Relaxed structures: In2GaAlSe6

A uniaxial stress strained In2GaAlSe6 along [11-20]. Positive strain is tensile. The atoms and the rest of the lattice relaxed, so that the only stress is the imposed one.

In2GaAlSe6 (R3), -0.5% uniaxial strain along [11-20], relaxed in PBE (VASP):
10
Lattice="3.3606 -6.1256 -1.9558 0.0025 -6.1218 3.9039 -3.3551 -6.1227 -1.9556" pbc="T T T"
Se -0.878 -7.603 -2.063
Se 1.376 -10.788 -1.844
Se -2.26 -10.788 -0.283
In 0.013 -15.817 -0.012
Ga 0.005 -12.018 0.002
Al 0.003 -6.33 -0.009
In -0.006 -2.526 0.004
Se 2.215 -7.601 0.258
Se -1.328 -7.598 1.798
Se 0.899 -10.783 2.111

In2GaAlSe6 (R3), -1% uniaxial strain along [11-20], relaxed in PBE (VASP):
10
Lattice="3.3467 -6.134 -1.9635 0.0056 -6.1259 3.9113 -3.3353 -6.1278 -1.9635" pbc="T T T"
Se -0.869 -7.613 -2.069
Se 1.373 -10.8 -1.855
Se -2.242 -10.799 -0.29
In 0.028 -15.832 -0.025
Ga 0.011 -12.032 0.005
Al 0.007 -6.334 -0.018
In -0.012 -2.529 0.008
Se 2.206 -7.608 0.256
Se -1.317 -7.603 1.8
Se 0.9 -10.79 2.11

In2GaAlSe6 (R3), -1.5% uniaxial strain along [11-20], relaxed in PBE (VASP):
10
Lattice="3.3331 -6.1425 -1.9719 0.0089 -6.1298 3.9189 -3.3151 -6.1328 -1.9718" pbc="T T T"
Se -0.859 -7.623 -2.076
Se 1.371 -10.812 -1.866
Se -2.223 -10.811 -0.297
In 0.044 -15.847 -0.039
Ga 0.017 -12.045 0.008
Al 0.01 -6.338 -0.028
In -0.018 -2.531 0.012
Se 2.198 -7.615 0.254
Se -1.306 -7.607 1.801
Se 0.9 -10.796 2.109

In2GaAlSe6 (R3), -1.5% uniaxial strain along [11-20], other dimensions held, relaxed in PBE (VASP):
10
Lattice="3.3241 -6.1172 -1.9484 0 -6.1172 3.8968 -3.3241 -6.1172 -1.9484" pbc="T T T"
Se -0.871 -7.597 -2.052
Se 1.353 -10.774 -1.833
Se -2.239 -10.778 -0.279
In 0.012 -15.8 -0.009
Ga 0.001 -12.009 0.014
Al 0 -6.32 -0.011
In -0.012 -2.524 0.008
Se 2.186 -7.594 0.262
Se -1.315 -7.593 1.793
Se 0.884 -10.77 2.107
